Relaxed structures: LaScO3

In LaScO3, every Sc atom was replaced by Al or Y. Each began in the structure of LaScO3, and the atoms and the lattice relaxed within its symmetry.

LaYO3 (P3m1), held on the lattice of LaScO3, relaxed in PBEsol (Quantum ESPRESSO):
{"group": "P3m1", "cell": {"a": 3.674, "c": 5.777}, "sites": [["La", "1c", "2/3", "1/3", 0.2306], ["O", "1a", 0, 0, 0.3679], ["O", "1b", "1/3", "2/3", 0.9932], ["O", "1c", "2/3", "1/3", 0.6625], ["Y", "1a", 0, 0, 0.7457]]}
